Relaxed structures: HfS2

In strained HfS2, one S atom in 18 was replaced by N, P or As. All runs used one cell of 27 atoms, in which the atoms and the lattice normal to the strained plane relaxed.

N substituting for S in HfS2 (P-3m1), under -1% of biaxial strain in the (0001) plane, 1 in 18, relaxed in PBE+D3(BJ) (VASP):
{"group": "R3m", "cell": {"a": 10.707, "c": 17.019}, "sites": [["Hf", "9b", 0.2048, 0.1024, 0.439], ["Hf", "9b", 0.2207, 0.1104, 0.1121], ["Hf", "9b", 0.2216, 0.4431, 0.4425], ["N", "3a", 0, 0, 0.3951], ["S", "3a", 0, 0, 0.0243], ["S", "3a", 0, 0, 0.6904], ["S", "9b", 0.1058, 0.5529, 0.1977], ["S", "9b", 0.1075, 0.5538, 0.8617], ["S", "9b", 0.1108, 0.2215, 0.8624], ["S", "18c", 0.0009, 0.3338, 0.024]]}

P substituting for S in HfS2 (P-3m1), under -1% of biaxial strain in the (0001) plane, 1 in 18, relaxed in PBE+D3(BJ) (VASP):
{"group": "R3m", "cell": {"a": 10.707, "c": 17.037}, "sites": [["Hf", "9b", 0.2205, 0.1103, 0.4438], ["Hf", "9b", 0.2221, 0.111, 0.7778], ["Hf", "9b", 0.2221, 0.4443, 0.7781], ["P", "3a", 0, 0, 0.354], ["S", "3a", 0, 0, 0.0256], ["S", "3a", 0, 0, 0.6918], ["S", "9b", 0.1105, 0.221, 0.198], ["S", "9b", 0.1108, 0.5554, 0.1971], ["S", "9b", 0.111, 0.222, 0.8641], ["S", "18c", 0.0004, 0.3344, 0.3587]]}

As substituting for S in HfS2 (P-3m1), under -1% of biaxial strain in the (0001) plane, 1 in 18, spin-polarized, relaxed in PBE+D3(BJ) (VASP):
{"group": "R3m", "cell": {"a": 10.707, "c": 17.146}, "sites": [["As", "3a", 0, 0, 0.3465], ["Hf", "9b", 0.2219, 0.111, 0.7783], ["Hf", "9b", 0.2219, 0.4438, 0.1123], ["Hf", "9b", 0.2219, 0.4439, 0.7773], ["S", "3a", 0, 0, 0.0258], ["S", "3a", 0, 0, 0.6927], ["S", "9b", 0.1101, 0.2202, 0.1977], ["S", "9b", 0.1107, 0.5554, 0.5304], ["S", "9b", 0.1107, 0.5554, 0.1971], ["S", "18c", 0.0004, 0.3338, 0.3593]]}
